Crystal record: Mg2Y6N (Fm-3m)

This crystal was modelled from Mg2Sc6N (Fm-3m) by replacing Sc by Y.

The geometry is from PBEsol (our DFT code, 420 eV cutoff) under symmetry constraints. Values from the hybrid HSE06 (our DFT code), the machine-learned potential PET-MAD-S 1.6 and r2SCAN (our DFT code) follow a separate relaxation.

Computing times, on virtual CPUs of a shared AMD EPYC server
Method | k-points | One run
PBEsol (our DFT code) | 6×6×6 | 21 s on 1 CPU
r2SCAN (our DFT code) | 6×6×6 | 34 s on 1 CPU
rMS-RPBEl (VASP) | 6×6×6 | not given
HSE06 (our DFT code) | 6×6×6 | 29 s on 8 CPUs
PET-MAD-S 1.6 | n/a | under 1 s on 1 CPU
One run is the wall time to compute the 9-atom cell from scratch, at fixed geometry with those k-points, plus any analysis of its bands, orbitals and charges, which differs between methods.

HSE06 tends to make a metal's bands too wide and its moments too large, so a GGA is often nearer to measurement. The density of states is a broadened average over interpolated bands, and can be 20% or more from the value at the Fermi level itself.

The crystal is cubic (Fm-3m). Its primitive cell in fractional coordinates:
a, b, c = 6.899, 6.899, 6.899 Å; α, β, γ = 60°, 60°, 60°
N 0 0 0
Mg 0.25 0.25 0.25
Mg 0.75 0.75 0.75
Y 0.757 0.243 0.243
Y 0.243 0.757 0.757
Y 0.243 0.757 0.243
Y 0.757 0.243 0.757
Y 0.243 0.243 0.757
Y 0.757 0.757 0.243

Property | PBEsol | HSE06 | PET-MAD-S 1.6 | r2SCAN
Formation energy (eV/atom) | −0.415 | −0.436 | −0.459 | −0.458
Volume per atom (Å³) | 25.80 | 26.90 | 26.48 | 26.88
Bulk modulus (GPa) | 53 | 53 | 56 | 53
Density of states at E_F (states/eV per atom) | 1.19 | 0.54 | n/a | 0.79
Shear modulus (GPa) | 33 | 40 | 27 | 38
Debye temperature from elasticity (K) | 311 | 342 | 285 | 333
Highest phonon at Γ (cm⁻¹) | 343 | 320 | 392 | 326

It has no band gap in PBEsol, and the states at the Fermi level are mainly Y d. It has none in HSE06 either.

At 0 K, PBEsol finds it unstable, with imaginary vibration at the zone centre (down to 28i cm⁻¹).